Relaxed structures: ZrPb2

In ZrPb2, a fraction x of the Zr atoms was replaced by Hf. Every composition used one cell of 12 atoms with 4 of these sites, and the atoms and the lattice relaxed.

ZrPb2 (P21/m), relaxed in PBEsol (our DFT code):
{"group": "P2_1/m", "cell": {"a": 4.275, "b": 4.343, "c": 8.245, "beta": 104.99}, "sites": [["Pb", "2e", 0.25, 0.25, 0.4998], ["Pb", "2e", 0.4293, 0.75, 0.8593], ["Zr", "2e", 0.0981, 0.75, 0.1951]]}

ZrPb2 (P21/m), relaxed in OFR2 (VASP):
{"group": "P2_1/m", "cell": {"a": 4.271, "b": 4.325, "c": 8.324, "beta": 104.85}, "sites": [["Pb", "2e", 0.2497, 0.75, 0.4998], ["Pb", "2e", 0.4302, 0.25, 0.8601], ["Zr", "2e", 0.0983, 0.25, 0.1983]]}

ZrPb2 (P21/m), relaxed in r2SCAN (our DFT code):
{"group": "P2_1/m", "cell": {"a": 4.3, "b": 4.352, "c": 8.43, "beta": 104.75}, "sites": [["Pb", "2e", 0.2497, 0.75, 0.4998], ["Pb", "2e", 0.4307, 0.25, 0.861], ["Zr", "2e", 0.0989, 0.25, 0.1997]]}

ZrPb2 (P21/m), relaxed in HSE06 (our DFT code):
{"group": "P2_1/m", "cell": {"a": 4.286, "b": 4.334, "c": 8.385, "beta": 104.76}, "sites": [["Pb", "2e", 0.2497, 0.75, 0.4998], ["Pb", "2e", 0.4304, 0.25, 0.8605], ["Zr", "2e", 0.0987, 0.25, 0.1998]]}

HfZr3Pb8 (Cm), relaxed in r2SCAN (our DFT code):
{"group": "Cm", "cell": {"a": 8.597, "b": 8.71, "c": 8.399, "beta": 104.86}, "sites": [["Hf", "2a", 0.3256, 0, 0.803], ["Pb", "2a", 0, 0, 0.5004], ["Pb", "2a", 0.0005, 0.5, 0.5005], ["Pb", "2a", 0.1591, 0, 0.1393], ["Pb", "2a", 0.1607, 0.5, 0.1391], ["Pb", "4b", 0.0897, 0.2498, 0.8595], ["Pb", "4b", 0.2501, 0.2492, 0.5006], ["Zr", "2a", 0.3242, 0.5, 0.8001], ["Zr", "4b", 0.4251, 0.2489, 0.1987]]}

HfZrPb4 (P-1), relaxed in OFR2 (VASP):
{"group": "P-1", "cell": {"a": 6.085, "b": 6.086, "c": 8.241, "alpha": 100.46, "beta": 100.38, "gamma": 91.06}, "sites": [["Hf", "2i", 0.4257, 0.6715, 0.1932], ["Pb", "2i", 0.088, 0.3382, 0.8586], ["Pb", "2i", 0.2506, 0.9997, 0.4997], ["Pb", "2i", 0.2506, 0.4998, 0.5002], ["Pb", "2i", 0.4099, 0.1589, 0.1417], ["Zr", "2i", 0.0762, 0.8238, 0.8032]]}

HfZrPb4 (P-1), relaxed in r2SCAN (our DFT code):
{"group": "P-1", "cell": {"a": 6.124, "b": 6.125, "c": 8.355, "alpha": 100.43, "beta": 100.36, "gamma": 90.91}, "sites": [["Hf", "2i", 0.4259, 0.6721, 0.195], ["Pb", "2i", 0.0884, 0.3384, 0.8594], ["Pb", "2i", 0.2506, 0.499, 0.5002], ["Pb", "2i", 0.2506, 0.999, 0.4998], ["Pb", "2i", 0.4098, 0.1588, 0.1409], ["Zr", "2i", 0.0755, 0.8233, 0.8016]]}

HfZrPb4 (P-1), relaxed in HSE06 (our DFT code):
{"group": "P-1", "cell": {"a": 6.107, "b": 6.107, "c": 8.335, "alpha": 100.46, "beta": 100.39, "gamma": 90.81}, "sites": [["Hf", "2i", 0.426, 0.6725, 0.1956], ["Pb", "2i", 0.0884, 0.3385, 0.8592], ["Pb", "2i", 0.2503, 0.4984, 0.5001], ["Pb", "2i", 0.2504, 0.9984, 0.4997], ["Pb", "2i", 0.4098, 0.1588, 0.1411], ["Zr", "2i", 0.0752, 0.8233, 0.8011]]}

Hf3ZrPb8 (Cm), relaxed in r2SCAN (our DFT code):
{"group": "Cm", "cell": {"a": 8.584, "b": 8.767, "c": 8.297, "beta": 104.95}, "sites": [["Hf", "2a", 0.1732, 0.5, 0.1922], ["Hf", "4b", 0.0758, 0.252, 0.8059], ["Pb", "2a", 0.0001, 0, 0.5007], ["Pb", "2a", 0.0001, 0.5, 0.5007], ["Pb", "2a", 0.3374, 0, 0.858], ["Pb", "2a", 0.3408, 0.5, 0.8577], ["Pb", "4b", 0.2501, 0.2506, 0.5004], ["Pb", "4b", 0.4106, 0.2503, 0.141], ["Zr", "2a", 0.1751, 0, 0.1962]]}

HfPb2 (P21/m), relaxed in PBEsol (our DFT code):
{"group": "P2_1/m", "cell": {"a": 4.268, "b": 4.405, "c": 8.087, "beta": 105.29}, "sites": [["Hf", "2e", 0.0932, 0.75, 0.1861], ["Pb", "2e", 0.2501, 0.25, 0.5], ["Pb", "2e", 0.4277, 0.75, 0.8557]]}
